Relaxed structures: In2Al5As7

In In2Al5As7, one Al atom in 15 (site 2 of 5) was replaced by Si, Zn or Sn. All runs used one cell of 42 atoms, in which the atoms and the lattice relaxed.

In2Al5As7 (Cm), relaxed in r2SCAN:
{"group": "Cm", "cell": {"a": 13.583, "b": 4.096, "c": 12.291, "beta": 95.77}, "sites": [["Al", "2a", 0.0728, 0.5, 0.2808], ["Al", "2a", 0.1405, 0, 0.5673], ["Al", "2a", 0.2858, 0, 0.1427], ["Al", "2a", 0.431, 0, 0.7182], ["Al", "2a", 0.4989, 0.5, 0.0049], ["As", "2a", 0.0266, 0.5, 0.8993], ["As", "2a", 0.1098, 0, 0.1779], ["As", "2a", 0.1684, 0.5, 0.462], ["As", "2a", 0.2532, 0, 0.7358], ["As", "2a", 0.3244, 0.5, 0.0434], ["As", "2a", 0.3972, 0, 0.3117], ["As", "2a", 0.4706, 0.5, 0.6191], ["In", "2a", 0.2129, 0.5, 0.8554], ["In", "2a", 0.358, 0.5, 0.4314]]}

In2Al5As7 (Cm), relaxed in PBEsol:
{"group": "Cm", "cell": {"a": 13.559, "b": 4.094, "c": 12.262, "beta": 95.73}, "sites": [["Al", "2a", 0.0728, 0.5, 0.2808], ["Al", "2a", 0.1405, 0, 0.5672], ["Al", "2a", 0.2857, 0, 0.1426], ["Al", "2a", 0.431, 0, 0.7183], ["Al", "2a", 0.499, 0.5, 0.0049], ["As", "2a", 0.0269, 0.5, 0.8994], ["As", "2a", 0.1097, 0, 0.178], ["As", "2a", 0.1687, 0.5, 0.462], ["As", "2a", 0.253, 0, 0.7361], ["As", "2a", 0.3243, 0.5, 0.0431], ["As", "2a", 0.3971, 0, 0.3121], ["As", "2a", 0.4704, 0.5, 0.619], ["In", "2a", 0.2129, 0.5, 0.8554], ["In", "2a", 0.358, 0.5, 0.4314]]}

In2Al5As7 (Cm), relaxed in r2SCAN+rVV10:
{"group": "Cm", "cell": {"a": 13.543, "b": 4.085, "c": 12.255, "beta": 95.76}, "sites": [["Al", "2a", 0.0728, 0.5, 0.2808], ["Al", "2a", 0.1405, 0, 0.5672], ["Al", "2a", 0.2857, 0, 0.1426], ["Al", "2a", 0.431, 0, 0.7183], ["Al", "2a", 0.4989, 0.5, 0.0049], ["As", "2a", 0.0266, 0.5, 0.8994], ["As", "2a", 0.1098, 0, 0.1779], ["As", "2a", 0.1684, 0.5, 0.4619], ["As", "2a", 0.2532, 0, 0.7357], ["As", "2a", 0.3244, 0.5, 0.0433], ["As", "2a", 0.3972, 0, 0.3118], ["As", "2a", 0.4707, 0.5, 0.6192], ["In", "2a", 0.2129, 0.5, 0.8554], ["In", "2a", 0.358, 0.5, 0.4315]]}

Si substituting for Al (site 2 of 5) in In2Al5As7 (Cm), 1 in 15, relaxed in r2SCAN:
42
Lattice="6.7876 -6.1613 -0.003 -6.7876 -6.1613 0.003 1.2395 0 -12.1935" pbc="T T T"
As 0.743 -10.281 -10.966
As 0.743 -2.041 -10.966
As 0.786 -6.161 -10.912
In 4.939 -8.229 -10.446
In -1.838 -6.161 -10.42
In 4.939 -4.094 -10.446
As -2.535 -8.214 -8.967
As 4.19 -6.161 -8.977
As -2.535 -4.108 -8.967
Al 1.82 -10.279 -8.769
Al 1.82 -2.044 -8.769
Si 1.817 -6.161 -8.746
As 1.182 -8.182 -7.585
As -5.663 -6.161 -7.567
As 1.182 -4.14 -7.585
Al -1.21 -8.192 -6.919
Al 5.553 -6.161 -6.895
Al -1.21 -4.131 -6.919
As -1.687 -10.251 -5.63
As -1.723 -6.161 -5.62
As -1.687 -2.072 -5.63
In 2.489 -8.212 -5.263
In -4.346 -6.161 -5.276
In 2.489 -4.111 -5.263
As 1.782 -10.265 -3.817
As 1.786 -6.161 -3.814
As 1.782 -2.057 -3.817
Al -0.631 -10.26 -3.4
Al -0.633 -6.161 -3.407
Al -0.631 -2.062 -3.4
As 5.524 -6.161 -2.173
As -1.262 -8.204 -2.144
As -1.262 -4.119 -2.144
Al -3.699 -8.212 -1.747
Al 3.09 -6.161 -1.749
Al -3.699 -4.11 -1.747
As 2.438 -8.217 -0.547
As -4.339 -6.161 -0.533
As 2.438 -4.106 -0.547
Al -6.756 -6.161 -0.058
Al 0.042 -8.233 -0.036
Al 0.042 -4.09 -0.036

Si substituting for Al (site 2 of 5) in In2Al5As7 (Cm), 1 in 15, relaxed in PBEsol:
42
Lattice="6.7761 -6.1543 -0.0008 -6.7761 -6.1543 0.0008 1.2336 0 -12.1606" pbc="T T T"
As 0.728 -10.271 -10.936
As 0.775 -6.154 -10.881
As 0.728 -2.037 -10.936
In 4.923 -8.22 -10.416
In -1.838 -6.154 -10.392
In 4.923 -4.089 -10.416
As 4.186 -6.154 -8.954
As -2.53 -8.204 -8.947
As -2.53 -4.104 -8.947
Al 1.814 -10.264 -8.748
Si 1.816 -6.154 -8.726
Al 1.814 -2.045 -8.748
As 1.181 -8.164 -7.563
As 1.181 -4.145 -7.563
As -5.656 -6.154 -7.549
Al -1.209 -8.177 -6.898
Al 5.54 -6.154 -6.869
Al -1.209 -4.132 -6.898
As -1.684 -10.236 -5.613
As -1.731 -6.154 -5.6
As -1.684 -2.073 -5.613
In 2.489 -8.2 -5.252
In -4.346 -6.154 -5.267
In 2.489 -4.109 -5.252
As 1.78 -10.251 -3.816
As 1.786 -6.154 -3.809
As 1.78 -2.058 -3.816
Al -0.63 -10.246 -3.386
Al -0.631 -6.154 -3.396
Al -0.63 -2.063 -3.386
As 5.516 -6.154 -2.166
As -1.259 -8.192 -2.136
As -1.259 -4.116 -2.136
Al -3.693 -8.203 -1.746
Al 3.086 -6.154 -1.742
Al -3.693 -4.106 -1.746
As 2.433 -8.208 -0.543
As -4.331 -6.154 -0.531
As 2.433 -4.1 -0.543
Al -6.746 -6.154 -0.06
Al 0.039 -8.224 -0.031
Al 0.039 -4.084 -0.031

Si substituting for Al (site 2 of 5) in In2Al5As7 (Cm), 1 in 15, relaxed in r2SCAN+rVV10:
42
Lattice="6.7668 -6.1444 -0.0006 -6.7668 -6.1444 0.0006 1.2314 0 -12.1526" pbc="T T T"
As 0.736 -10.253 -10.93
As 0.779 -6.144 -10.875
As 0.736 -2.035 -10.93
In 4.92 -8.206 -10.408
In -1.835 -6.144 -10.386
In 4.92 -4.083 -10.408
As -2.529 -8.191 -8.938
As 4.175 -6.144 -8.944
As -2.529 -4.097 -8.938
Al 1.81 -10.25 -8.74
Si 1.808 -6.144 -8.716
Al 1.81 -2.038 -8.74
As 1.176 -8.159 -7.561
As 1.176 -4.129 -7.561
As -5.65 -6.144 -7.546
Al -1.208 -8.168 -6.896
Al 5.532 -6.144 -6.868
Al -1.208 -4.12 -6.896
As -1.682 -10.222 -5.611
As -1.721 -6.144 -5.601
As -1.682 -2.067 -5.611
In -4.336 -6.144 -5.264
In 2.481 -8.189 -5.248
In 2.481 -4.099 -5.248
As 1.776 -10.237 -3.806
As 1.781 -6.144 -3.803
As 1.776 -2.052 -3.806
Al -0.63 -10.232 -3.387
Al -0.632 -6.144 -3.396
Al -0.63 -2.057 -3.387
As 5.507 -6.144 -2.164
As -1.259 -8.181 -2.137
As -1.259 -4.108 -2.137
Al -3.688 -8.19 -1.743
Al 3.08 -6.144 -1.741
Al -3.688 -4.099 -1.743
As 2.43 -8.194 -0.543
As -4.326 -6.144 -0.533
As 2.43 -4.095 -0.543
Al -6.736 -6.144 -0.061
Al 0.04 -8.21 -0.034
Al 0.04 -4.079 -0.034

Zn substituting for Al (site 2 of 5) in In2Al5As7 (Cm), 1 in 15, relaxed in r2SCAN:
42
Lattice="6.7953 -6.1256 -0.006 -6.7953 -6.1256 0.006 1.2463 0 -12.2483" pbc="T T T"
As 0.771 -10.202 -11.015
As 0.771 -6.126 -11.014
As 0.771 -2.05 -11.015
In 4.984 -8.144 -10.472
In -1.791 -6.126 -10.492
In 4.984 -4.107 -10.472
As -2.52 -8.166 -9.01
As 4.257 -6.126 -9
As -2.52 -4.085 -9.01
Al 1.832 -10.197 -8.786
Zn 1.826 -6.126 -8.801
Al 1.832 -2.054 -8.786
As 1.167 -8.164 -7.59
As -5.61 -6.126 -7.57
As 1.167 -4.087 -7.59
Al 5.599 -6.126 -6.969
Al -1.186 -8.183 -6.947
Al -1.186 -4.068 -6.947
As 5.063 -8.159 -5.66
As -1.706 -6.126 -5.663
As 5.063 -4.092 -5.66
In 2.445 -8.171 -5.315
In -4.313 -6.126 -5.283
In 2.445 -4.08 -5.315
As 1.781 -10.21 -3.81
As 1.781 -6.126 -3.819
As 1.781 -2.041 -3.81
Al -0.648 -10.214 -3.445
Al -0.645 -6.126 -3.442
Al -0.648 -2.037 -3.445
As -1.273 -8.172 -2.184
As 5.522 -6.126 -2.178
As -1.273 -4.079 -2.184
Al -3.705 -8.171 -1.738
Al 3.086 -6.126 -1.749
Al -3.705 -4.081 -1.738
As 2.441 -8.165 -0.521
As -4.36 -6.126 -0.523
As 2.441 -4.086 -0.521
Al 0.013 -8.147 -0.059
Al 0.013 -4.104 -0.059
Al -6.776 -6.126 -0.047

Zn substituting for Al (site 2 of 5) in In2Al5As7 (Cm), 1 in 15, relaxed in PBEsol:
42
Lattice="6.7824 -6.1179 -0.0041 -6.7824 -6.1179 0.0041 1.2405 0 -12.2185" pbc="T T T"
As 0.764 -10.188 -10.987
As 0.767 -6.118 -10.975
As 0.764 -2.048 -10.987
In -1.79 -6.118 -10.468
In 4.974 -8.132 -10.442
In 4.974 -4.104 -10.442
As -2.514 -8.156 -8.993
As 4.236 -6.118 -8.979
As -2.514 -4.08 -8.993
Al 1.827 -10.182 -8.762
Zn 1.82 -6.118 -8.779
Al 1.827 -2.054 -8.762
As 1.168 -8.142 -7.577
As -5.6 -6.118 -7.551
As 1.168 -4.093 -7.577
Al 5.585 -6.118 -6.953
Al -1.184 -8.174 -6.93
Al -1.184 -4.062 -6.93
As -1.707 -6.118 -5.652
As 5.046 -8.148 -5.646
As 5.046 -4.088 -5.646
In 2.436 -8.162 -5.304
In -4.306 -6.118 -5.272
In 2.436 -4.074 -5.304
As 1.779 -10.197 -3.805
As 1.779 -6.118 -3.815
As 1.779 -2.038 -3.805
Al -0.649 -10.202 -3.437
Al -0.645 -6.118 -3.435
Al -0.649 -2.034 -3.437
As -1.269 -8.162 -2.18
As 5.511 -6.118 -2.172
As -1.269 -4.074 -2.18
Al -3.697 -8.161 -1.733
Al 3.079 -6.118 -1.742
Al -3.697 -4.074 -1.733
As 2.437 -8.155 -0.512
As -4.351 -6.118 -0.519
As 2.437 -4.081 -0.512
Al 0.01 -8.135 -0.058
Al 0.01 -4.101 -0.058
Al -6.766 -6.118 -0.048

Zn substituting for Al (site 2 of 5) in In2Al5As7 (Cm), 1 in 15, relaxed in r2SCAN+rVV10:
42
Lattice="6.775 -6.1069 -0.0058 -6.775 -6.1069 0.0058 1.2422 0 -12.2115" pbc="T T T"
As 0.768 -10.17 -10.982
As 0.769 -6.107 -10.979
As 0.768 -2.043 -10.982
In -1.785 -6.107 -10.46
In 4.969 -8.119 -10.439
In 4.969 -4.095 -10.439
As -2.513 -8.141 -8.982
As 4.241 -6.107 -8.971
As -2.513 -4.072 -8.982
Al 1.826 -10.165 -8.76
Zn 1.82 -6.107 -8.774
Al 1.826 -2.049 -8.76
As 1.163 -8.137 -7.57
As 1.163 -4.077 -7.57
As -5.594 -6.107 -7.548
Al -1.183 -8.158 -6.926
Al 5.581 -6.107 -6.947
Al -1.183 -4.056 -6.926
As 5.047 -8.134 -5.642
As -1.701 -6.107 -5.646
As 5.047 -4.08 -5.642
In 2.437 -8.146 -5.302
In -4.3 -6.107 -5.269
In 2.437 -4.068 -5.302
As 1.777 -10.179 -3.8
As 1.777 -6.107 -3.809
As 1.777 -2.035 -3.8
Al -0.646 -10.183 -3.434
Al -0.642 -6.107 -3.432
Al -0.646 -2.031 -3.434
As -1.269 -8.147 -2.178
As 5.505 -6.107 -2.171
As -1.269 -4.067 -2.178
Al -3.693 -8.146 -1.733
Al 3.078 -6.107 -1.743
Al -3.693 -4.068 -1.733
As 2.434 -8.14 -0.517
As -4.346 -6.107 -0.52
As 2.434 -4.073 -0.517
Al 0.012 -8.122 -0.058
Al 0.012 -4.092 -0.058
Al -6.756 -6.107 -0.047

Sn substituting for Al (site 2 of 5) in In2Al5As7 (Cm), 1 in 15, relaxed in r2SCAN:
42
Lattice="6.811 -6.2137 -0.0004 -6.811 -6.2137 0.0004 1.239 0 -12.2672" pbc="T T T"
As 0.696 -6.214 -11.189
As 0.775 -10.354 -11.054
As 0.775 -2.074 -11.054
In 4.994 -8.319 -10.523
In -1.866 -6.214 -10.491
In 4.994 -4.109 -10.523
As 4.405 -6.214 -9.074
As -2.53 -8.288 -9.03
As -2.53 -4.14 -9.03
Al 1.835 -10.416 -8.826
Sn 1.779 -6.214 -8.762
Al 1.835 -2.012 -8.826
As -5.635 -6.214 -7.581
As 1.137 -8.482 -7.506
As 1.137 -3.945 -7.506
Al -1.246 -8.314 -6.938
Al 5.616 -6.214 -6.939
Al -1.246 -4.113 -6.938
As 5.067 -8.268 -5.658
As -1.702 -6.214 -5.679
As 5.067 -4.16 -5.658
In -4.325 -6.214 -5.284
In 2.465 -8.309 -5.223
In 2.465 -4.118 -5.223
As 1.783 -10.384 -3.8
As 1.769 -6.214 -3.821
As 1.783 -2.043 -3.8
Al -0.651 -10.368 -3.444
Al -0.655 -6.214 -3.438
Al -0.651 -2.059 -3.444
As -1.279 -8.294 -2.205
As 5.532 -6.214 -2.188
As -1.279 -4.133 -2.205
Al 3.095 -6.214 -1.758
Al -3.713 -8.277 -1.74
Al -3.713 -4.15 -1.74
As 2.46 -8.284 -0.55
As 2.46 -4.143 -0.55
As -4.364 -6.214 -0.532
Al 0.041 -8.311 -0.104
Al -6.789 -6.214 -0.072
Al 0.041 -4.117 -0.104

Sn substituting for Al (site 2 of 5) in In2Al5As7 (Cm), 1 in 15, relaxed in PBEsol:
42
Lattice="6.7984 -6.2083 0.0052 -6.7984 -6.2083 -0.0052 1.2266 0 -12.2317" pbc="T T T"
As 0.674 -6.208 -11.152
As 0.753 -10.347 -11.024
As 0.753 -2.07 -11.024
In 4.97 -8.316 -10.491
In -1.882 -6.208 -10.459
In 4.97 -4.1 -10.491
As -2.534 -8.282 -9.006
As 4.4 -6.208 -9.047
As -2.534 -4.135 -9.006
Al 1.819 -10.4 -8.806
Sn 1.786 -6.208 -8.758
Al 1.819 -2.016 -8.806
As -5.632 -6.208 -7.565
As 1.135 -8.442 -7.49
As 1.135 -3.974 -7.49
Al -1.253 -8.295 -6.916
Al 5.599 -6.208 -6.901
Al -1.253 -4.122 -6.916
As -1.712 -6.208 -5.654
As 5.06 -8.267 -5.637
As 5.06 -4.15 -5.637
In -4.326 -6.208 -5.274
In 2.464 -8.296 -5.209
In 2.464 -4.121 -5.209
As 1.78 -10.372 -3.798
As 1.766 -6.208 -3.812
As 1.78 -2.045 -3.798
Al -0.65 -10.356 -3.428
Al -0.657 -6.208 -3.42
Al -0.65 -2.061 -3.428
As -1.277 -8.285 -2.195
As 5.523 -6.208 -2.18
As -1.277 -4.132 -2.195
Al 3.09 -6.208 -1.75
Al -3.709 -8.27 -1.738
Al -3.709 -4.146 -1.738
As 2.456 -8.276 -0.546
As -4.357 -6.208 -0.533
As 2.456 -4.14 -0.546
Al 0.04 -8.308 -0.1
Al -6.779 -6.208 -0.078
Al 0.04 -4.109 -0.1

Sn substituting for Al (site 2 of 5) in In2Al5As7 (Cm), 1 in 15, relaxed in r2SCAN+rVV10:
42
Lattice="6.7887 -6.1966 0.0019 -6.7887 -6.1966 -0.0019 1.2309 0 -12.2215" pbc="T T T"
As 0.691 -6.197 -11.145
As 0.766 -10.326 -11.014
As 0.766 -2.067 -11.014
In 4.972 -8.296 -10.482
In -1.862 -6.197 -10.452
In 4.972 -4.097 -10.482
As -2.524 -8.265 -8.997
As 4.385 -6.197 -9.038
As -2.524 -4.128 -8.997
Al 1.826 -10.387 -8.796
Al 1.826 -2.006 -8.796
Sn 1.769 -6.197 -8.727
As -5.62 -6.197 -7.557
As 1.131 -8.458 -7.48
As 1.131 -3.935 -7.48
Al -1.245 -8.29 -6.912
Al 5.594 -6.197 -6.909
Al -1.245 -4.103 -6.912
As -1.698 -6.197 -5.658
As 5.05 -8.246 -5.635
As 5.05 -4.148 -5.635
In -4.312 -6.197 -5.269
In 2.456 -8.286 -5.205
In 2.456 -4.107 -5.205
As 1.777 -10.356 -3.788
As 1.762 -6.197 -3.809
As 1.777 -2.037 -3.788
Al -0.649 -10.339 -3.43
Al -0.655 -6.197 -3.423
Al -0.649 -2.054 -3.43
As -1.275 -8.271 -2.196
As 5.513 -6.197 -2.179
As -1.275 -4.122 -2.196
Al 3.085 -6.197 -1.751
Al -3.701 -8.254 -1.733
Al -3.701 -4.139 -1.733
As 2.453 -8.261 -0.547
As -4.349 -6.197 -0.53
As 2.453 -4.132 -0.547
Al 0.04 -8.289 -0.102
Al -6.768 -6.197 -0.074
Al 0.04 -4.104 -0.102
